Crystal record: Ti2Ta2CoRu3Al8 (Fmm2)

Ti2Ta2CoRu3Al8 was derived from TiTaCo2Al4 (P4mm; itself made from TiTaAl6 by substitution) by replacing 75% of the Co by Ru in an ordered pattern.

VASP relaxed the cell in r2SCAN, with PBE PAW potentials (Al, Ti_sv, Co, Ru_pv, Ta_pv), a 450 eV cutoff, Gaussian smearing of 0.1 eV. A copy was also relaxed with the machine-learned potential PET-OMat-S.

Computing times, on virtual CPUs of a shared Intel Xeon server
Method | k-points | One run
r2SCAN (VASP) | 6×6×6 | not given
r2SCAN (GPAW) | 6×6×6 | 14 min on 8 CPUs
PET-OMat-S | n/a | under 1 s on 1 CPU
One run is the wall time to compute the 16-atom cell from scratch, at fixed geometry with those k-points, plus any analysis of its bands, orbitals and charges, which differs between methods.

The properties listed below are for a state with no moment on Co. The density of states is a broadened average over interpolated bands, and can be 20% or more from the value at the Fermi level itself.

The crystal is orthorhombic, Fmm2 (No. 42), with a = 7.998 Å, b = 8.030 Å, c = 15.368 Å. Its sites are Al 8c (0, 0.249, 0.2314), 8d (0.245, 0, 0.0172), 4a (0, 0, 0.8746), 4a (0, 0, 0.3758), 8b (1/4, 1/4, 0.3751); Ti 8c (0, 0.248, 0.0180); Ru 8b (1/4, 1/4, 0.1235), 4a (0, 0, 0.6226); Co 4a (0, 0, 0.1260); Ta 8d (0.248, 0, 0.2352).

At 0 K, PET-OMat-S finds no imaginary vibration in a supercell of 64 atoms. Its r2SCAN energy of mixing from TiTaCo2Al4 and TiTaRu2Al4 in the P4mm structure is +12 meV/atom.

Method | Formation energy (eV/atom) | Volume per atom (Å³) | Bulk modulus (GPa) | Density of states within 0.4 eV of E_F (states/eV per atom)
r2SCAN | −0.351 | 15.42 | n/a | 0.62
PET-OMat-S | −0.360 | 15.60 | 121 | n/a

It has no band gap in r2SCAN.